Relaxed structures: CdHgSeTe

In CdHgSeTe, one Cd atom in 7 was replaced by Al or In. All runs used one cell of 28 atoms, in which the atoms and the lattice relaxed.

Al substituting for Cd in CdHgSeTe (R3m), 1 in 7, relaxed in PBEsol (VASP):
{"group": "R3", "cell": {"a": 11.817, "c": 21.784}, "sites": [["Al", "3a", 0, 0, 0.4936], ["Cd", "9b", 0.0529, 0.2398, 0.1599], ["Cd", "9b", 0.1402, 0.7144, 0.4953], ["Hg", "3a", 0, 0, 0.0035], ["Hg", "9b", 0.0472, 0.2332, 0.673], ["Hg", "9b", 0.1438, 0.7185, 0.0064], ["Se", "3a", 0, 0, 0.3828], ["Se", "9b", 0.0426, 0.236, 0.0396], ["Se", "9b", 0.1414, 0.7154, 0.3747], ["Te", "3a", 0, 0, 0.8742], ["Te", "9b", 0.0438, 0.2249, 0.5398], ["Te", "9b", 0.1478, 0.7188, 0.8766]]}

In substituting for Cd in CdHgSeTe (R3m), 1 in 7, relaxed in PBEsol (VASP):
{"group": "R3", "cell": {"a": 11.856, "c": 21.928}, "sites": [["Cd", "9b", 0.0459, 0.8083, 0.1723], ["Cd", "9b", 0.1463, 0.4294, 0.5064], ["Hg", "3a", 0, 0, 0.9959], ["Hg", "9b", 0.0498, 0.8082, 0.6621], ["Hg", "9b", 0.1442, 0.43, 0.9922], ["In", "3a", 0, 0, 0.5055], ["Se", "3a", 0, 0, 0.6253], ["Se", "9b", 0.0481, 0.8089, 0.2922], ["Se", "9b", 0.1426, 0.4296, 0.6262], ["Te", "3a", 0, 0, 0.125], ["Te", "9b", 0.0501, 0.8117, 0.791], ["Te", "9b", 0.1421, 0.4282, 0.1237]]}
